Tetragonal V4Nb3 from first principles

V4Nb3 was derived from Ta4Mo3 (I4/mmm) by replacing Mo by Nb, then replacing Ta by V.

How was it computed?
The DFT code relaxed the cell in r2SCAN, with the DFT code's soft PAW datasets, plane waves to 500 eV, Gaussian smearing of 0.1 eV. A copy was also relaxed with the hybrid HSE06, PBEsol and the machine-learned potential PET-OMat-S.

Computing times, on virtual CPUs of a shared AMD EPYC server
Method | k-points | One run
r2SCAN | 11×11×11 | 67 s on 1 CPU
PBEsol | 11×11×11 | 51 s on 1 CPU
r2SCAN+SOC | 11×11×11 | 82 s on 2 CPUs
HSE06 | 9×9×9 | 29 s on 12 CPUs
PET-OMat-S | n/a | under 1 s on 1 CPU
One run is the wall time to compute the 7-atom cell from scratch, at fixed geometry with those k-points, plus any analysis of its bands, orbitals and charges, which differs between methods.

A machine-learned potential finds that this structure, once disturbed, distorts and gains at least 6 meV per atom. HSE06 tends to make a metal's bands too wide and its moments too large, so a GGA is often nearer to measurement. The density of states is a broadened average over interpolated bands, and can be 20% or more from the value at the Fermi level itself.

What does the calculation predict?
Property | r2SCAN | HSE06 | PBEsol | PET-OMat-S
Formation energy (eV/atom) | 0.053 | 0.056 | 0.052 | 0.064
Volume per atom (Å³) | 15.36 | 15.17 | 14.96 | 15.61
Bulk modulus (GPa) | n/a | n/a | 186 | n/a
Density of states at E_F (states/eV per atom) | 1.61 | 1.18 | 1.67 | n/a
Shear modulus (GPa) | n/a | n/a | 17 | n/a
Debye temperature from elasticity (K) | n/a | n/a | 207 | n/a
Highest phonon at Γ (cm⁻¹) | 249 | 267 | 250 | 227

It has no band gap in r2SCAN, and the states at the Fermi level are mainly V d and Nb d. It has none in HSE06 either.

What is known of its stability?
At 0 K, r2SCAN finds a vibration that is very soft or unstable. In r2SCAN it is unstable against its elements.

Where are the atoms?
data_V4Nb3
_symmetry_space_group_name_H-M 'I4/mmm'
_symmetry_Int_Tables_number 139
_cell_length_a 3.127
_cell_length_b 3.127
_cell_length_c 21.995
_cell_angle_alpha 90
_cell_angle_beta 90
_cell_angle_gamma 90
loop_
_atom_site_label
_atom_site_fract_x
_atom_site_fract_y
_atom_site_fract_z
Nb1 0 0 0
Nb2 0 0 0.1445
V1 0 0 0.2805
V2 0 0 0.4272